Orthorhombic Ni2Ag3In3 from first principles

Ni2Ag3In3 was modelled from Au2Ag3In3 (Pmm2; itself made from In by substitution) by replacing Au by Ni.

Method
PBEsol: plane-wave DFT (VASP), gave the structure
MACE-MPA-0: machine-learned potential, relaxed for itself

Computing times, on virtual CPUs of a shared server
Method | k-points | One run
PBEsol (VASP) | 11×4×7 | 2.6 min on 2 CPUs
MACE-MPA-0 | n/a | under 1 s on 1 CPU
One run is the wall time to compute the 8-atom cell from scratch, at fixed geometry with those k-points, plus any analysis of its bands, orbitals and charges, which differs between methods.

The cell's proportions changed by 38% as it relaxed. A machine-learned potential finds that this structure, once disturbed, distorts and gains at least 29 meV per atom. The density of states is a broadened average over interpolated bands, and can be 20% or more from the value at the Fermi level itself. The properties listed below are for a state with no moment on Ni.

Properties
Formation energy (eV/atom): PBEsol gives 0.009, MACE-MPA-0 gives 0.036
Volume per atom (Å³): PBEsol gives 16.57, MACE-MPA-0 gives 17.58
Bulk modulus (GPa): MACE-MPA-0 gives 89
Density of states at E_F (states/eV per atom): PBEsol gives 0.38

It has no band gap in PBEsol.

Stability
At 0 K, MACE-MPA-0 finds a vibration that is very soft or unstable.

Structure
data_Ni2Ag3In3
_symmetry_space_group_name_H-M 'Pmmm'
_symmetry_Int_Tables_number 47
_cell_length_a 3.661
_cell_length_b 4.285
_cell_length_c 8.447
_cell_angle_alpha 90
_cell_angle_beta 90
_cell_angle_gamma 90
loop_
_atom_site_label
_atom_site_fract_x
_atom_site_fract_y
_atom_site_fract_z
Ag1 0.5 0.5 0.2543
Ag2 0 0.5 0.5
In1 0 0.5 0
In2 0 0 0.2656
Ni1 0.5 0 0.5
Ni2 0.5 0 0